Relaxed structures: Cd5S3Se2

In Cd5S3Se2, every Cd atom was replaced by Mg, Zn or Hg. Each began in the structure of Cd5S3Se2, and the atoms and the lattice relaxed within its symmetry.

Mg5S3Se2 (I-4m2), relaxed in PBEsol (VASP):
{"group": "I-4m2", "cell": {"a": 4.082, "c": 28.702}, "sites": [["Mg", "2b", 0, 0, 0.5], ["Mg", "4e", 0, 0, 0.107], ["Mg", "4e", 0, 0, 0.2975], ["S", "2c", 0, 0.5, 0.25], ["S", "4f", 0, 0.5, 0.6548], ["Se", "4f", 0, 0.5, 0.0536]]}

Hg5S3Se2 (I-4m2), relaxed in r2SCAN (VASP):
{"group": "I-4m2", "cell": {"a": 4.278, "c": 30.098}, "sites": [["Hg", "2b", 0, 0, 0.5], ["Hg", "4e", 0, 0, 0.1062], ["Hg", "4e", 0, 0, 0.2978], ["S", "2c", 0, 0.5, 0.25], ["S", "4f", 0, 0.5, 0.6542], ["Se", "4f", 0, 0.5, 0.0531]]}

Hg5S3Se2 (I-4m2), held on the lattice of Cd5S3Se2, relaxed in r2SCAN (VASP):
{"group": "I-4m2", "cell": {"a": 4.237, "c": 29.849}, "sites": [["Hg", "2b", 0, 0, 0.5], ["Hg", "4e", 0, 0, 0.1062], ["Hg", "4e", 0, 0, 0.2978], ["S", "2c", 0, 0.5, 0.25], ["S", "4f", 0, 0.5, 0.6542], ["Se", "4f", 0, 0.5, 0.0531]]}
